Relaxed structures: Fe2Co3Ga

In Fe2Co3Ga, every Fe atom was replaced by Ni or Ru. Each began in the structure of Fe2Co3Ga, and the atoms and the lattice relaxed within its symmetry.

Ru2Co3Ga (Cmmm), held on the lattice of Fe2Co3Ga, spin-polarized, relaxed in PBEsol (GPAW):
{"group": "Cmmm", "cell": {"a": 3.984, "b": 11.95, "c": 2.851}, "sites": [["Co", "2c", 0, 0.5, 0.5], ["Co", "4j", 0, 0.1519, 0.5], ["Ga", "2a", 0, 0, 0], ["Ru", "4i", 0, 0.3209, 0]]}
